Relaxed structures: Hf6NO

Biaxial strain was applied to Hf6NO in the (0001) plane. Positive strain is tensile. The atoms and the rest of the lattice relaxed, so that the only stress is the imposed one.

Hf6NO (P-3), -1% biaxial strain in the (0001) plane, relaxed in r2SCAN:
{"group": "P-3", "cell": {"a": 5.508, "c": 15.549}, "sites": [["Hf", "6g", 0.0045, 0.6707, 0.4172], ["Hf", "6g", 0.0046, 0.6611, 0.7493], ["Hf", "6g", 0.0107, 0.3329, 0.9162], ["N", "1a", 0, 0, 0], ["N", "2d", "1/3", "2/3", 0.8323], ["O", "1b", 0, 0, 0.5], ["O", "2d", "1/3", "2/3", 0.3344]]}

Hf6NO (P-3), -1% biaxial strain in the (0001) plane, relaxed in PBEsol:
{"group": "P-3", "cell": {"a": 5.463, "c": 15.461}, "sites": [["Hf", "6g", 0.0034, 0.3339, 0.0828], ["Hf", "6g", 0.0043, 0.3423, 0.7505], ["Hf", "6g", 0.0095, 0.6765, 0.5838], ["N", "1b", 0, 0, 0.5], ["N", "2d", "1/3", "2/3", 0.6676], ["O", "1a", 0, 0, 0], ["O", "2d", "1/3", "2/3", 0.1658]]}

Hf6NO (P-3), +1% biaxial strain in the (0001) plane, relaxed in r2SCAN:
{"group": "P-3", "cell": {"a": 5.619, "c": 15.327}, "sites": [["Hf", "6g", 0.0053, 0.66, 0.7493], ["Hf", "6g", 0.0058, 0.6718, 0.4172], ["Hf", "6g", 0.0124, 0.3328, 0.9161], ["N", "1a", 0, 0, 0], ["N", "2d", "1/3", "2/3", 0.8323], ["O", "1b", 0, 0, 0.5], ["O", "2d", "1/3", "2/3", 0.3344]]}

Hf6NO (P-3), +1% biaxial strain in the (0001) plane, relaxed in PBEsol:
{"group": "P-3", "cell": {"a": 5.574, "c": 15.218}, "sites": [["Hf", "6g", 0.0047, 0.6707, 0.4171], ["Hf", "6g", 0.005, 0.6608, 0.7495], ["Hf", "6g", 0.0113, 0.3329, 0.9162], ["N", "1a", 0, 0, 0], ["N", "2d", "1/3", "2/3", 0.8325], ["O", "1b", 0, 0, 0.5], ["O", "2d", "1/3", "2/3", 0.3342]]}

Hf6NO (P-3), +2% biaxial strain in the (0001) plane, relaxed in r2SCAN:
{"group": "P-3", "cell": {"a": 5.675, "c": 15.224}, "sites": [["Hf", "6g", 0.0057, 0.3464, 0.7507], ["Hf", "6g", 0.0066, 0.3341, 0.0828], ["Hf", "6g", 0.0133, 0.6806, 0.5838], ["N", "1b", 0, 0, 0.5], ["N", "2d", "1/3", "2/3", 0.6676], ["O", "1a", 0, 0, 0], ["O", "2d", "1/3", "2/3", 0.1657]]}

Hf6NO (P-3), +2% biaxial strain in the (0001) plane, relaxed in PBEsol:
{"group": "P-3", "cell": {"a": 5.629, "c": 15.103}, "sites": [["Hf", "6g", 0.0054, 0.3453, 0.7505], ["Hf", "6g", 0.0055, 0.334, 0.0829], ["Hf", "6g", 0.0124, 0.6796, 0.5838], ["N", "1b", 0, 0, 0.5], ["N", "2d", "1/3", "2/3", 0.6675], ["O", "1a", 0, 0, 0], ["O", "2d", "1/3", "2/3", 0.1658]]}

Hf6NO (P-3), +2% biaxial strain in the (0001) plane, other dimensions held, relaxed in r2SCAN:
{"group": "P-3", "cell": {"a": 5.675, "c": 15.435}, "sites": [["Hf", "6g", 0.0057, 0.3471, 0.7506], ["Hf", "6g", 0.0071, 0.334, 0.0828], ["Hf", "6g", 0.0142, 0.6814, 0.5838], ["N", "1b", 0, 0, 0.5], ["N", "2d", "1/3", "2/3", 0.6677], ["O", "1a", 0, 0, 0], ["O", "2d", "1/3", "2/3", 0.1656]]}

Hf6NO (P-3), +2% biaxial strain in the (0001) plane, other dimensions held, relaxed in PBEsol:
{"group": "P-3", "cell": {"a": 5.629, "c": 15.336}, "sites": [["Hf", "6g", 0.0054, 0.3461, 0.7504], ["Hf", "6g", 0.0061, 0.334, 0.0828], ["Hf", "6g", 0.0133, 0.6805, 0.5838], ["N", "1b", 0, 0, 0.5], ["N", "2d", "1/3", "2/3", 0.6675], ["O", "1a", 0, 0, 0], ["O", "2d", "1/3", "2/3", 0.1658]]}
